Crystal record: Ti6GeSb (Amm2)

Ti6GeSb was built from Ti3Sn (Cmcm) by replacing Sn by Pb, then replacing Pb by Sb, then making a 1 + 1 superlattice of Sb and Ge (001) planes.

How was it computed?
Structure relaxed by r2SCAN in the program VASP. Also run on that structure: the hybrid HSE06 (our DFT code). Relaxed separately: PBEsol (VASP) and the machine-learned potential PET-OMat-S.

Computing times, on virtual CPUs of a shared AMD EPYC server
Method | k-points | One run
r2SCAN (VASP) | 8×7×7 | not given
PBEsol (VASP) | 8×7×7 | not given
OFR2 (VASP) | 8×7×7 | not given
SCAN (VASP) | 8×7×7 | not given
HSE06 (our DFT code) | 8×7×7 | 80 s on 8 CPUs
PET-OMat-S | n/a | under 1 s on 1 CPU
One run is the wall time to compute the 8-atom cell from scratch, at fixed geometry with those k-points, plus any analysis of its bands, orbitals and charges, which differs between methods.

A machine-learned potential finds that this structure, once disturbed, distorts and gains at least 13 meV per atom. Optical values are for the mean permittivity over polarisations, from direct transitions, broadened by 0.1 eV or more, and lack excitons, local fields and phonons. They have a k-mesh of their own (12×10×10), which can leave them a few per cent off. Free electrons have Gaussian fillings of 0.2 eV here, and an assumed damping of 0.1 eV. In tests on known metals, the reflectance of orange or red light was typically 5 points off, but up to 30 in coloured ones such as copper and gold. In tests on known crystals, the index and extinction at 193 nm were typically 0.1 off, and at times 0.6. HSE06 tends to make a metal's bands too wide and its moments too large, so a GGA is often nearer to measurement. The density of states is a broadened average over interpolated bands, and can be 20% or more from the value at the Fermi level itself.

Where are the atoms?
Orthorhombic, Amm2 (No. 38), with a = 4.652 Å, b = 5.521 Å, c = 10.476 Å
Ti 2b (1/2, 0, 0.8177), 2a (0, 0, 0.1898), 4e (1/2, 0.241, 0.0682), 4d (0, 0.254, 0.4270)
Ge 2b (1/2, 0, 0.3351)
Sb 2a (0, 0, 0.6672)

What is known of its stability?
At 0 K, PET-OMat-S finds it unstable, with imaginary vibration at the zone centre (down to 35i cm⁻¹).

What does the calculation predict?
Property | r2SCAN | HSE06 | PBEsol | PET-OMat-S
Formation energy (eV/atom) | −0.414 | n/a | −0.431 | −0.373
Volume per atom (Å³) | 16.81 | n/a | 16.34 | 16.98
Reflectance at 589 nm (%) | 54.1 | n/a | 55.6 | n/a
Refractive index at 589 nm | 3.10 | n/a | 3.13 | n/a
Extinction coefficient at 193 nm | 2.44 | n/a | 2.46 | n/a
Density of states within 0.4 eV of E_F (states/eV per atom) | 0.91 | 0.62 | 1.01 | n/a

It has no band gap in r2SCAN, and the states at the Fermi level are mainly Ti d. It has none in HSE06 either.